TiCoRhSi (Cmme)

TiCoRhSi was derived from TiRh2Si (I4/mmm) by making a 1 + 1 superlattice of Rh and Co (110) planes (on the ordered crystal's own axes).

Method
PBEsol: plane-wave DFT (Quantum ESPRESSO), gave the structure
PET-OMat-S: machine-learned potential, relaxed for itself
v2-sregTM: meta-GGA DFT (VASP), at the PBEsol geometry

Computing times, on virtual CPUs of a shared Intel Xeon server
Method | k-points | One run
PBEsol (Quantum ESPRESSO) | 9×9×7 | 3.7 min on 16 CPUs
v2-sregTM (VASP) | 9×9×7 | not given
PET-OMat-S | n/a | under 1 s on 1 CPU
One run is the wall time to compute the 8-atom cell from scratch, at fixed geometry with those k-points, plus any analysis of its bands, orbitals and charges, which differs between methods.

A machine-learned potential finds that this structure, once disturbed, distorts and gains at least 7 meV per atom. v2-sregTM is a simplified and regularised form of Tao and Mo's meta-GGA. The density of states is a broadened average over interpolated bands, and can be 20% or more from the value at the Fermi level itself. The spins were started parallel, and another order may lie lower.

Structure
data_TiCoRhSi
_symmetry_space_group_name_H-M 'Cmme'
_symmetry_Int_Tables_number 67
_cell_length_a 5.455
_cell_length_b 6.702
_cell_length_c 5.439
_cell_angle_alpha 90
_cell_angle_beta 90
_cell_angle_gamma 90
loop_
_atom_site_label
_atom_site_fract_x
_atom_site_fract_y
_atom_site_fract_z
Si1 0 0.25 0.2551
Ti1 0 0.25 0.7326
Co1 0.25 0 0.5
Rh1 0.25 0 0

Properties
Formation energy (eV/atom): PBEsol gives −0.796, PET-OMat-S gives −0.743
Spin moment per atom (μB): PBEsol gives 0.02, v2-sregTM gives 0.06
Volume per atom (Å³): PBEsol gives 12.43, PET-OMat-S gives 12.85
Density of states within 0.4 eV of E_F (states/eV per atom): PBEsol gives 0.63, v2-sregTM gives 0.50

It has no band gap in PBEsol, and the states at the Fermi level are mainly Co d and Ti d. r2SCAN in the program VASP has no result, as it relaxes the crystal to another structure.

Stability
At 0 K, PET-OMat-S finds it unstable, with imaginary vibration at the zone centre (down to 55i cm⁻¹).